Relaxed structures: CdSnP2

In CdSnP2, one Sn atom in 8 was replaced by Mg, Mo or Pt. All runs used one cell of 32 atoms, in which the atoms and the lattice relaxed.

CdSnP2 (I-42d), relaxed in r2SCAN+D3(BJ)-ATM (our DFT code):
{"group": "I-42d", "cell": {"a": 5.913, "c": 11.538}, "sites": [["Cd", "4a", 0, 0, 0], ["P", "8d", 0.2426, 0.25, 0.625], ["Sn", "4b", 0, 0, 0.5]]}

CdSnP2 (I-42d), relaxed in HISS (our DFT code):
{"group": "I-42d", "cell": {"a": 5.897, "c": 11.517}, "sites": [["Cd", "4a", 0, 0, 0], ["P", "8d", 0.2399, 0.25, 0.625], ["Sn", "4b", 0, 0, 0.5]]}

Mg substituting for Sn in CdSnP2 (I-42d), 1 in 8, relaxed in r2SCAN (our DFT code):
{"group": "I-4", "cell": {"a": 8.331, "c": 23.444}, "sites": [["Cd", "4e", 0, 0, 0.2535], ["Cd", "4f", 0, 0.5, 0.5024], ["Cd", "8g", 0.2468, 0.7471, 0.8754], ["Mg", "2b", 0, 0, 0.5], ["P", "8g", 0.0025, 0.249, 0.8105], ["P", "8g", 0.0033, 0.7525, 0.0623], ["P", "8g", 0.0037, 0.7547, 0.5637], ["P", "8g", 0.0043, 0.2559, 0.3139], ["Sn", "2a", 0, 0, 0], ["Sn", "2c", 0, 0.5, 0.25], ["Sn", "2d", 0, 0.5, 0.75], ["Sn", "8g", 0.2454, 0.2527, 0.8756]]}

Mg substituting for Sn in CdSnP2 (I-42d), 1 in 8, relaxed in PBEsol (our DFT code):
{"group": "I-4", "cell": {"a": 8.268, "c": 23.356}, "sites": [["Cd", "4e", 0, 0, 0.2537], ["Cd", "4f", 0, 0.5, 0.5023], ["Cd", "8g", 0.2462, 0.7476, 0.8754], ["Mg", "2b", 0, 0, 0.5], ["P", "8g", 0.0009, 0.247, 0.8105], ["P", "8g", 0.0016, 0.7533, 0.5635], ["P", "8g", 0.0016, 0.7506, 0.0623], ["P", "8g", 0.0023, 0.2543, 0.3141], ["Sn", "2a", 0, 0, 0], ["Sn", "2c", 0, 0.5, 0.25], ["Sn", "2d", 0, 0.5, 0.75], ["Sn", "8g", 0.2453, 0.253, 0.8757]]}

Mg substituting for Sn in CdSnP2 (I-42d), 1 in 8, relaxed in GAM (VASP):
{"group": "I-4", "cell": {"a": 8.435, "c": 23.611}, "sites": [["Cd", "4e", 0, 0, 0.2526], ["Cd", "4f", 0, 0.5, 0.5027], ["Cd", "8g", 0.246, 0.2526, 0.6243], ["Mg", "2b", 0, 0, 0.5], ["P", "8g", 0.0057, 0.2531, 0.8108], ["P", "8g", 0.0067, 0.7559, 0.0623], ["P", "8g", 0.0074, 0.7577, 0.564], ["P", "8g", 0.0074, 0.2584, 0.3134], ["Sn", "2a", 0, 0, 0], ["Sn", "2c", 0, 0.5, 0.25], ["Sn", "2d", 0, 0.5, 0.75], ["Sn", "8g", 0.2462, 0.2524, 0.8753]]}

Mg substituting for Sn in CdSnP2 (I-42d), 1 in 8, relaxed in r2SCAN+D3(BJ)-ATM (our DFT code):
{"group": "I-4", "cell": {"a": 8.296, "c": 23.352}, "sites": [["Cd", "4e", 0, 0, 0.2536], ["Cd", "4f", 0, 0.5, 0.5024], ["Cd", "8g", 0.2467, 0.7472, 0.8754], ["Mg", "2b", 0, 0, 0.5], ["P", "8g", 0.0024, 0.2488, 0.8106], ["P", "8g", 0.0031, 0.7523, 0.0623], ["P", "8g", 0.0034, 0.7548, 0.5635], ["P", "8g", 0.0041, 0.2558, 0.314], ["Sn", "2a", 0, 0, 0], ["Sn", "2c", 0, 0.5, 0.25], ["Sn", "2d", 0, 0.5, 0.75], ["Sn", "8g", 0.2454, 0.2528, 0.8757]]}

Mo substituting for Sn in CdSnP2 (I-42d), 1 in 8, spin-polarized, relaxed in r2SCAN (our DFT code):
{"group": "I-4", "cell": {"a": 8.367, "c": 23.056}, "sites": [["Cd", "4e", 0, 0, 0.2487], ["Cd", "4f", 0, 0.5, 0.5012], ["Cd", "8g", 0.2458, 0.2479, 0.6233], ["Mo", "2b", 0, 0, 0.5], ["P", "8g", 0.0021, 0.2553, 0.8138], ["P", "8g", 0.0031, 0.753, 0.0622], ["P", "8g", 0.0034, 0.2526, 0.3123], ["P", "8g", 0.0072, 0.7672, 0.5585], ["Sn", "2a", 0, 0, 0], ["Sn", "2c", 0, 0.5, 0.25], ["Sn", "2d", 0, 0.5, 0.75], ["Sn", "8g", 0.249, 0.751, 0.6244]]}

Mo substituting for Sn in CdSnP2 (I-42d), 1 in 8, spin-polarized, relaxed in PBEsol (our DFT code) (doubtful):
{"group": "I-4", "cell": {"a": 8.297, "c": 22.988}, "sites": [["Cd", "4e", 0, 0, 0.2489], ["Cd", "4f", 0, 0.5, 0.501], ["Cd", "8g", 0.2452, 0.2475, 0.6233], ["Mo", "2b", 0, 0, 0.5], ["P", "8g", 0.0006, 0.7513, 0.0622], ["P", "8g", 0.0006, 0.7468, 0.8138], ["P", "8g", 0.002, 0.2507, 0.3124], ["P", "8g", 0.005, 0.77, 0.5574], ["Sn", "2a", 0, 0, 0], ["Sn", "2c", 0, 0.5, 0.25], ["Sn", "2d", 0, 0.5, 0.75], ["Sn", "8g", 0.2486, 0.7502, 0.6241]]}

Mo substituting for Sn in CdSnP2 (I-42d), 1 in 8, spin-polarized, relaxed in GAM (VASP):
{"group": "I-4", "cell": {"a": 8.462, "c": 23.237}, "sites": [["Cd", "4e", 0, 0, 0.2487], ["Cd", "4f", 0, 0.5, 0.5007], ["Cd", "8g", 0.2467, 0.2479, 0.6237], ["Mo", "2b", 0, 0, 0.5], ["P", "8g", 0.0059, 0.2585, 0.8138], ["P", "8g", 0.0064, 0.7564, 0.0623], ["P", "8g", 0.0067, 0.2558, 0.3122], ["P", "8g", 0.0098, 0.7708, 0.5585], ["Sn", "2a", 0, 0, 0], ["Sn", "2c", 0, 0.5, 0.25], ["Sn", "2d", 0, 0.5, 0.75], ["Sn", "8g", 0.2485, 0.7513, 0.6242]]}

Mo substituting for Sn in CdSnP2 (I-42d), 1 in 8, spin-polarized, relaxed in r2SCAN+D3(BJ)-ATM (our DFT code):
{"group": "I-4", "cell": {"a": 8.334, "c": 22.963}, "sites": [["Cd", "4e", 0, 0, 0.2487], ["Cd", "4f", 0, 0.5, 0.5013], ["Cd", "8g", 0.2457, 0.2478, 0.6233], ["Mo", "2b", 0, 0, 0.5], ["P", "8g", 0.0018, 0.2551, 0.8138], ["P", "8g", 0.0029, 0.7527, 0.0622], ["P", "8g", 0.0032, 0.2524, 0.3123], ["P", "8g", 0.0072, 0.7669, 0.5585], ["Sn", "2a", 0, 0, 0], ["Sn", "2c", 0, 0.5, 0.25], ["Sn", "2d", 0, 0.5, 0.75], ["Sn", "8g", 0.249, 0.2491, 0.3756]]}

Mo substituting for Sn in CdSnP2 (I-42d), 1 in 8, spin-polarized, relaxed in HSE06 (our DFT code):
{"group": "I-4", "cell": {"a": 8.364, "c": 23.056}, "sites": [["Cd", "4e", 0, 0, 0.2486], ["Cd", "4f", 0, 0.5, 0.5009], ["Cd", "8g", 0.2459, 0.248, 0.6234], ["Mo", "2b", 0, 0, 0.5], ["P", "8g", 0.0031, 0.256, 0.8138], ["P", "8g", 0.0036, 0.7538, 0.0623], ["P", "8g", 0.0039, 0.2532, 0.3122], ["P", "8g", 0.0082, 0.7672, 0.5587], ["Sn", "2a", 0, 0, 0], ["Sn", "2c", 0, 0.5, 0.25], ["Sn", "2d", 0, 0.5, 0.75], ["Sn", "8g", 0.2487, 0.2492, 0.3756]]}

Mo substituting for Sn in CdSnP2 (I-42d), 1 in 8, spin-polarized, relaxed in HISS (our DFT code):
{"group": "I-4", "cell": {"a": 8.318, "c": 22.938}, "sites": [["Cd", "4e", 0, 0, 0.2489], ["Cd", "4f", 0, 0.5, 0.5007], ["Cd", "8g", 0.2465, 0.2483, 0.6236], ["Mo", "2b", 0, 0, 0.5], ["P", "8g", 0.0037, 0.2562, 0.8136], ["P", "8g", 0.0042, 0.7544, 0.0623], ["P", "8g", 0.0045, 0.2541, 0.3123], ["P", "8g", 0.0085, 0.7656, 0.5594], ["Sn", "2a", 0, 0, 0], ["Sn", "2c", 0, 0.5, 0.25], ["Sn", "2d", 0, 0.5, 0.75], ["Sn", "8g", 0.249, 0.2496, 0.3754]]}

Pt substituting for Sn in CdSnP2 (I-42d), 1 in 8, relaxed in r2SCAN (our DFT code):
{"group": "I-4", "cell": {"a": 8.392, "c": 22.739}, "sites": [["Cd", "4e", 0, 0, 0.2476], ["Cd", "4f", 0, 0.5, 0.5018], ["Cd", "8g", 0.2453, 0.2469, 0.6231], ["P", "8g", 0.0014, 0.7687, 0.5549], ["P", "8g", 0.0031, 0.2568, 0.8147], ["P", "8g", 0.0034, 0.7525, 0.0622], ["P", "8g", 0.0051, 0.2512, 0.3126], ["Pt", "2b", 0, 0, 0.5], ["Sn", "2a", 0, 0, 0], ["Sn", "2c", 0, 0.5, 0.25], ["Sn", "2d", 0, 0.5, 0.75], ["Sn", "8g", 0.2436, 0.7515, 0.6218]]}

Pt substituting for Sn in CdSnP2 (I-42d), 1 in 8, relaxed in PBEsol (our DFT code):
{"group": "I-4", "cell": {"a": 8.319, "c": 22.712}, "sites": [["Cd", "4e", 0, 0, 0.2477], ["Cd", "4f", 0, 0.5, 0.5028], ["Cd", "8g", 0.2464, 0.2475, 0.6233], ["P", "8g", 0.0016, 0.2546, 0.8147], ["P", "8g", 0.0017, 0.2307, 0.5553], ["P", "8g", 0.0021, 0.7498, 0.062], ["P", "8g", 0.0028, 0.2492, 0.3126], ["Pt", "2b", 0, 0, 0.5], ["Sn", "2a", 0, 0, 0], ["Sn", "2c", 0, 0.5, 0.25], ["Sn", "2d", 0, 0.5, 0.75], ["Sn", "8g", 0.2429, 0.7518, 0.6218]]}

Pt substituting for Sn in CdSnP2 (I-42d), 1 in 8, relaxed in GAM (VASP):
{"group": "I-4", "cell": {"a": 8.484, "c": 22.993}, "sites": [["Cd", "4e", 0, 0, 0.248], ["Cd", "4f", 0, 0.5, 0.5017], ["Cd", "8g", 0.2468, 0.247, 0.6232], ["P", "8g", 0.0057, 0.7719, 0.5555], ["P", "8g", 0.0064, 0.2597, 0.8145], ["P", "8g", 0.0066, 0.7558, 0.062], ["P", "8g", 0.0078, 0.2548, 0.3126], ["Pt", "2b", 0, 0, 0.5], ["Sn", "2a", 0, 0, 0], ["Sn", "2c", 0, 0.5, 0.25], ["Sn", "2d", 0, 0.5, 0.75], ["Sn", "8g", 0.245, 0.7517, 0.6222]]}

Pt substituting for Sn in CdSnP2 (I-42d), 1 in 8, relaxed in r2SCAN+D3(BJ)-ATM (our DFT code):
{"group": "I-4", "cell": {"a": 8.361, "c": 22.634}, "sites": [["Cd", "4e", 0, 0, 0.2475], ["Cd", "4f", 0, 0.5, 0.5019], ["Cd", "8g", 0.2452, 0.2469, 0.6232], ["P", "8g", 0.001, 0.7682, 0.5549], ["P", "8g", 0.0029, 0.2566, 0.8148], ["P", "8g", 0.0031, 0.7523, 0.0622], ["P", "8g", 0.005, 0.251, 0.3126], ["Pt", "2b", 0, 0, 0.5], ["Sn", "2a", 0, 0, 0], ["Sn", "2c", 0, 0.5, 0.25], ["Sn", "2d", 0, 0.5, 0.75], ["Sn", "8g", 0.2436, 0.7514, 0.6218]]}

Pt substituting for Sn in CdSnP2 (I-42d), 1 in 8, relaxed in HSE06 (our DFT code):
{"group": "I-4", "cell": {"a": 8.388, "c": 22.739}, "sites": [["Cd", "4e", 0, 0, 0.2474], ["Cd", "4f", 0, 0.5, 0.5006], ["Cd", "8g", 0.2449, 0.2469, 0.6232], ["P", "8g", 0.0025, 0.7682, 0.5547], ["P", "8g", 0.0036, 0.7538, 0.0624], ["P", "8g", 0.0041, 0.2577, 0.8148], ["P", "8g", 0.0058, 0.2517, 0.3126], ["Pt", "2b", 0, 0, 0.5], ["Sn", "2a", 0, 0, 0], ["Sn", "2c", 0, 0.5, 0.25], ["Sn", "2d", 0, 0.5, 0.75], ["Sn", "8g", 0.244, 0.7516, 0.6218]]}
